Relaxed structures: Ga6Te3SeS2

One point defect at a time was put into a sheet of Ga6Te3SeS2: Ga vacancy (next to 1 Ga and 3 Te); S vacancy; Te-on-S antisite. The perfect cell has 36 atoms. Its lattice was held, and the atoms relaxed.

A neutral Ga vacancy (next to 1 Ga and 3 Te) in a sheet of Ga6Te3SeS2, 36-atom cell, relaxed in PBEsol (GPAW):
35
Lattice="-11.5623 0 0 5.7812 -10.0133 0 0 0 17.8405" pbc="T T F"
Te 1.81 -9.971 6.329
Te -5.876 -3.258 6.329
Te -2.021 -9.959 6.427
Te 3.81 -6.65 6.383
Te -3.829 -6.599 6.461
Te -0.113 -6.475 6.489
Te 1.697 -3.34 6.489
Te -0.054 -0.06 6.461
Ga 3.756 -8.949 7.731
Ga -0.04 -8.83 7.71
Ga -5.789 -5.454 7.731
Te -2.671 -2.908 7.655
Ga -7.79 -2.226 7.71
Ga -3.932 -8.856 7.816
Ga 1.933 -5.566 7.845
Ga -2.007 -5.482 8.019
Ga -0.11 -2.196 8.019
Ga 0.08 -8.927 10.146
Ga -7.645 -2.282 10.146
Ga 3.948 -8.977 10.168
Ga -5.668 -5.607 10.168
Ga -3.558 -2.396 10.182
Ga -3.867 -8.894 10.262
Ga 1.977 -5.592 10.286
Ga -1.82 -5.727 10.422
Ga 0.196 -2.236 10.422
S -5.593 -3.335 10.984
S -3.762 -0.164 10.984
S -5.733 -9.994 11.29
S 0.144 -6.803 11.299
Se -7.615 -6.729 11.341
S -3.846 -6.727 11.29
S -9.453 -3.399 11.299
Se -7.644 -0.037 11.301
Se -1.756 -3.437 11.546

A neutral S vacancy in a sheet of Ga6Te3SeS2, 36-atom cell, relaxed in PBEsol (GPAW):
35
Lattice="-11.5623 0 0 5.7812 -10.0133 0 0 0 17.8405" pbc="T T F"
Te 0 0 6.246
Te -5.781 -3.338 6.436
Te -3.863 -6.671 6.497
Te 0 -6.676 6.478
Te -9.627 -3.332 6.497
Te -3.853 -0.01 6.497
Te -7.697 -6.678 6.557
Te -1.93 -3.327 6.557
Te -7.716 -0.008 6.557
Ga 3.936 -8.976 7.798
Ga -3.96 -8.934 7.798
Ga 0.024 -2.117 7.798
Ga 0.017 -8.887 7.865
Ga -1.924 -5.584 7.865
Ga 1.907 -5.555 7.865
Ga -5.762 -5.517 7.877
Ga -7.678 -2.265 7.877
Ga -3.903 -2.231 7.877
Ga 4.037 -9.057 10.274
Ga -4.08 -8.981 10.274
Ga 0.048 -8.877 10.302
Ga -1.931 -5.616 10.302
Ga -5.736 -5.534 10.315
Ga 1.883 -5.533 10.302
Ga -7.706 -2.279 10.315
Ga -3.902 -2.2 10.315
Ga 0.044 -1.989 10.274
S 1.986 -9.999 11.227
S -3.871 -6.734 11.227
S 1.885 -3.294 11.227
Se -1.987 -10.001 11.349
S 0 -6.676 11.273
Se 3.873 -6.734 11.349
S -5.781 -3.338 11.314
Se -1.886 -3.292 11.349

A neutral Te-on-S antisite in a sheet of Ga6Te3SeS2, 36-atom cell, relaxed in PBEsol (GPAW):
36
Lattice="-11.5623 0 0 5.7812 -10.0133 0 0 0 17.8405" pbc="T T F"
Te -3.857 -6.681 6.432
Te 0 -6.676 6.415
Te 1.924 -3.333 6.432
Te -3.848 0 6.432
Te 3.858 -6.681 6.489
Te -5.781 -3.338 6.464
Te -1.925 -3.331 6.489
Te -7.715 -0.001 6.489
Te 0 0 6.555
Ga 0.018 -8.886 7.808
Ga -5.762 -5.565 7.828
Ga -1.924 -5.586 7.808
Ga 1.906 -5.554 7.808
Ga -7.72 -2.241 7.828
Ga -3.862 -2.207 7.828
Ga -3.835 -8.867 7.865
Ga 3.816 -8.901 7.865
Ga 0.019 -2.258 7.865
Ga 0.039 -8.874 10.247
Ga -1.923 -5.61 10.247
Ga 1.885 -5.543 10.247
Ga 3.744 -8.897 10.299
Ga -3.796 -8.807 10.299
Ga -5.735 -5.54 10.267
Ga -7.711 -2.277 10.267
Ga 0.051 -2.322 10.299
Ga -3.897 -2.197 10.267
S 0 -6.676 11.235
S -5.781 -3.338 11.241
S -3.824 -6.625 11.272
S 1.956 -3.389 11.272
S -3.912 0.001 11.272
Se -1.877 -10.012 11.384
Se 3.828 -6.632 11.384
Se -1.951 -3.382 11.384
Te 0 0 11.616
